Relaxed structures: HfTiN2F2

In HfTiN2F2, one F atom in 8 (next to 2 Hf and 1 Ti) was replaced by H, O or S. All runs used one cell of 24 atoms, in which the atoms and the lattice relaxed.

HfTiN2F2 (Pm), relaxed in PBEsol:
{"group": "Pm", "cell": {"a": 4.797, "b": 3.203, "c": 4.844, "beta": 90.3}, "sites": [["F", "1a", 0.7821, 0, 0.813], ["F", "1b", 0.717, 0.5, 0.3193], ["Hf", "1b", 0.0469, 0.5, 0.016], ["N", "1a", 0.2378, 0, 0.1778], ["N", "1b", 0.2857, 0.5, 0.6632], ["Ti", "1a", 0.4305, 0, 0.5107]]}

H substituting for F (next to 2 Hf and 1 Ti) in HfTiN2F2 (Pm), 1 in 8, relaxed in PBEsol:
24
Lattice="-4.8272 0 4.7339 4.8812 0 4.7886 0.027 6.4115 4.7612" pbc="T T T"
F -0.937 0 1.013
Ti -2.314 0 2.728
Ti 2.465 0 2.693
N -1.615 1.609 3.439
N 0.894 3.185 3.649
N 0.891 0 3.704
Hf 0.099 4.814 4.501
Hf 0.09 1.601 4.591
H -0.854 0 5.779
F -0.884 3.253 5.794
F -3.312 1.528 6.079
F 1.613 1.687 6.132
F 1.542 4.883 6.106
Ti -2.333 3.222 7.459
Ti 2.521 3.19 7.487
N -1.565 1.593 8.081
N 3.289 4.819 8.108
N -1.588 4.803 8.2
N 0.916 0 8.343
N 0.921 3.226 8.41
Hf 0.126 1.598 9.262
Hf 0.117 4.811 9.352
F -0.857 3.159 10.556
F 1.64 4.724 10.893

O substituting for F (next to 2 Hf and 1 Ti) in HfTiN2F2 (Pm), 1 in 8, relaxed in PBEsol:
24
Lattice="-4.6828 0 4.7704 4.8116 0 4.9023 0.0644 6.428 4.8363" pbc="T T T"
F -0.902 0 1.047
Ti -2.276 0 2.69
N -1.559 1.61 3.396
N 0.94 0 3.665
N 0.899 3.182 3.748
Hf 0.145 4.793 4.647
Hf 0.075 1.512 4.675
O -0.85 0 5.838
F -0.846 3.232 5.884
F 1.6 1.63 6.234
F -3.162 1.722 6.172
F 1.585 4.706 6.238
Ti -2.029 0 7.449
Ti -2.243 3.207 7.519
Ti 2.504 3.221 7.585
N -1.495 4.818 8.232
N -1.451 1.623 8.252
N 3.296 4.805 8.318
N 0.954 0 8.572
N 0.963 3.246 8.585
Hf 0.21 1.635 9.484
Hf 0.139 4.916 9.511
F -0.781 3.196 10.72
F 1.664 4.798 11.07
